Relaxed structures: Rb2Te5

Films of Rb2Te5 with (001) faces were cut to different thicknesses. Each has the bulk's composition, and bare surfaces. The in-plane lattice was held at the bulk's, and all atoms relaxed.

Rb2Te5 (C2/m), relaxed in r2SCAN+rVV10:
{"group": "C2/m", "cell": {"a": 11.584, "b": 9.105, "c": 5.773, "beta": 117.21}, "sites": [["Rb", "4i", 0.1827, 0.5, 0.3566], ["Te", "2a", 0, 0, 0], ["Te", "8j", 0.0941, 0.2413, 0.7616]]}

The (001) surface of Rb2Te5 (C2/m), 5.1 Å film, relaxed in HSE06:
7
Lattice="7.5025 -0.0227 0 -1.6582 7.317 0 0 0 16.6663" pbc="T T F"
Rb -0.101 6.069 6.661
Te 0.647 2.217 7.383
Te 3.822 6.18 7.383
Te 5.293 1.747 8.333
Te 2.437 1.3 9.283
Te 5.107 4.632 9.283
Rb 1.527 4.765 10.005

The (001) surface of Rb2Te5 (C2/m), 5.1 Å film, relaxed in PBEsol:
7
Lattice="7.29 0.0016 0 -1.5882 7.1149 0 0 0 16.6663" pbc="T T F"
Rb -0.047 5.88 6.675
Te 0.664 2.178 7.339
Te 3.721 5.994 7.339
Te 5.149 1.717 8.333
Te 2.344 1.254 9.327
Te 4.989 4.555 9.327
Rb 1.467 4.667 9.992

The (001) surface of Rb2Te5 (C2/m), 5.1 Å film, relaxed in r2SCAN:
7
Lattice="7.4696 -0.0379 0 -1.6658 7.2816 0 0 0 16.6663" pbc="T T F"
Rb -0.094 6.022 6.656
Te 0.662 2.219 7.36
Te 3.783 6.114 7.36
Te 5.267 1.727 8.333
Te 2.402 1.274 9.306
Te 5.084 4.622 9.306
Rb 1.491 4.752 10.011

The (001) surface of Rb2Te5 (C2/m), 5.1 Å film, relaxed in r2SCAN+rVV10:
7
Lattice="7.3664 -0.0682 0 -1.6729 7.1743 0 0 0 16.6663" pbc="T T F"
Rb -0.097 5.912 6.646
Te 0.666 2.194 7.342
Te 3.697 5.978 7.342
Te 5.187 1.678 8.333
Te 2.341 1.23 9.324
Te 5.003 4.553 9.324
Rb 1.431 4.687 10.02

The (001) surface of Rb2Te5 (C2/m), 10.2 Å film, relaxed in HSE06:
14
Lattice="7.5025 -0.0227 0 -1.6582 7.317 0 0 0 21.7667" pbc="T T F"
Rb 0.018 5.974 6.748
Te 0.672 2.176 7.286
Te 3.867 6.164 7.286
Te 5.498 1.583 8.092
Te 2.366 1.211 9.278
Te 5.178 4.721 9.278
Rb 1.57 4.73 10.306
Rb 6.808 0.534 11.46
Te 3.2 0.543 12.489
Te 6.012 4.053 12.489
Te 2.88 3.681 13.675
Te 0.204 3.111 14.481
Te 2.853 6.417 14.481
Rb -0.801 6.63 15.019

The (001) surface of Rb2Te5 (C2/m), 10.2 Å film, relaxed in PBEsol:
14
Lattice="7.29 0.0016 0 -1.5882 7.1149 0 0 0 21.7667" pbc="T T F"
Rb 0.04 5.81 6.741
Te 0.732 2.162 7.339
Te 3.752 5.931 7.339
Te 5.301 1.596 8.222
Te 2.407 1.124 9.371
Te 5.13 4.523 9.371
Rb 1.563 4.59 10.257
Rb 6.594 0.559 11.509
Te 3.027 0.627 12.395
Te 5.75 4.026 12.395
Te 2.857 3.554 13.545
Te 0.135 2.986 14.428
Te 2.817 6.333 14.428
Rb -0.761 6.453 15.025

The (001) surface of Rb2Te5 (C2/m), 10.2 Å film, relaxed in r2SCAN:
14
Lattice="7.4696 -0.0379 0 -1.6658 7.2816 0 0 0 21.7667" pbc="T T F"
Rb -0.014 5.958 6.719
Te 0.688 2.206 7.309
Te 3.801 6.092 7.309
Te 5.428 1.598 8.151
Te 2.388 1.184 9.314
Te 5.169 4.655 9.314
Rb 1.549 4.706 10.271
Rb 6.781 0.514 11.496
Te 3.161 0.564 12.453
Te 5.943 4.035 12.453
Te 2.903 3.621 13.616
Te 0.173 3.051 14.457
Te 2.864 6.41 14.457
Rb -0.791 6.581 15.048

The (001) surface of Rb2Te5 (C2/m), 10.2 Å film, relaxed in r2SCAN+rVV10:
14
Lattice="7.3664 -0.0682 0 -1.6729 7.1743 0 0 0 21.7667" pbc="T T F"
Rb -0.038 5.864 6.708
Te 0.7 2.193 7.318
Te 3.706 5.945 7.318
Te 5.332 1.562 8.185
Te 2.362 1.142 9.337
Te 5.094 4.552 9.337
Rb 1.505 4.628 10.258
Rb 6.688 0.475 11.509
Te 3.1 0.551 12.43
Te 5.832 3.961 12.43
Te 2.862 3.541 13.582
Te 0.127 2.978 14.448
Te 2.815 6.333 14.448
Rb -0.808 6.481 15.059

The (001) surface of Rb2Te5 (C2/m), 15.3 Å film, relaxed in HSE06:
21
Lattice="7.5025 -0.0227 0 -1.6582 7.317 0 0 0 26.8672" pbc="T T F"
Rb -0.036 6.017 6.714
Te 0.615 2.21 7.244
Te 3.822 6.212 7.244
Te 5.451 1.621 8.076
Te 2.308 1.273 9.251
Te 5.105 4.764 9.251
Rb 1.527 4.765 10.231
Rb 6.84 0.508 11.52
Te 3.185 0.611 12.493
Te 5.942 4.053 12.493
Te 3.084 3.517 13.434
Te 0.226 2.982 14.374
Te 2.984 6.423 14.374
Rb -0.672 6.527 15.347
Rb 4.642 2.27 16.636
Te 1.063 2.27 17.617
Te 3.861 5.762 17.617
Te 0.717 5.414 18.792
Te 2.347 0.823 19.623
Te 5.553 4.825 19.623
Rb 6.205 1.017 20.153

The (001) surface of Rb2Te5 (C2/m), 15.3 Å film, relaxed in PBEsol:
21
Lattice="7.29 0.0016 0 -1.5882 7.1149 0 0 0 26.8672" pbc="T T F"
Rb 0.083 5.776 6.735
Te 0.767 2.12 7.315
Te 3.8 5.905 7.315
Te 5.343 1.561 8.223
Te 2.438 1.117 9.376
Te 5.143 4.494 9.376
Rb 1.594 4.565 10.197
Rb 6.658 0.508 11.544
Te 3.051 0.577 12.428
Te 5.804 4.013 12.428
Te 3.008 3.432 13.434
Te 0.212 2.852 14.439
Te 2.965 6.287 14.439
Rb -0.642 6.357 15.324
Rb 4.422 2.3 16.67
Te 0.873 2.371 17.491
Te 3.578 5.748 17.491
Te 0.673 5.303 18.644
Te 2.216 0.959 19.552
Te 5.249 4.745 19.552
Rb 5.934 1.088 20.132

The (001) surface of Rb2Te5 (C2/m), 15.3 Å film, relaxed in r2SCAN:
21
Lattice="7.4696 -0.0379 0 -1.6658 7.2816 0 0 0 26.8672" pbc="T T F"
Rb -0.04 5.979 6.682
Te 0.657 2.219 7.256
Te 3.781 6.119 7.256
Te 5.405 1.616 8.119
Te 2.349 1.227 9.278
Te 5.118 4.684 9.278
Rb 1.521 4.728 10.201
Rb 6.808 0.492 11.52
Te 3.148 0.579 12.467
Te 5.925 4.045 12.467
Te 3.064 3.492 13.434
Te 0.202 2.939 14.4
Te 2.979 6.406 14.4
Rb -0.681 6.492 15.348
Rb 4.606 2.257 16.667
Te 1.009 2.301 17.59
Te 3.779 5.757 17.59
Te 0.722 5.368 18.748
Te 2.346 0.866 19.611
Te 5.47 4.766 19.611
Rb 6.168 1.005 20.185

The (001) surface of Rb2Te5 (C2/m), 15.3 Å film, relaxed in r2SCAN+rVV10:
21
Lattice="7.3664 -0.0682 0 -1.6729 7.1743 0 0 0 26.8672" pbc="T T F"
Rb -0.062 5.883 6.692
Te 0.672 2.205 7.292
Te 3.688 5.97 7.292
Te 5.31 1.58 8.18
Te 2.329 1.181 9.328
Te 5.049 4.576 9.328
Rb 1.478 4.65 10.207
Rb 6.707 0.46 11.537
Te 3.085 0.539 12.454
Te 5.84 3.978 12.454
Te 3.007 3.425 13.434
Te 0.173 2.872 14.413
Te 2.928 6.311 14.413
Rb -0.693 6.39 15.33
Rb 4.536 2.2 16.66
Te 0.965 2.274 17.539
Te 3.685 5.669 17.539
Te 0.704 5.27 18.687
Te 2.326 0.88 19.575
Te 5.342 4.644 19.575
Rb 6.075 0.966 20.175
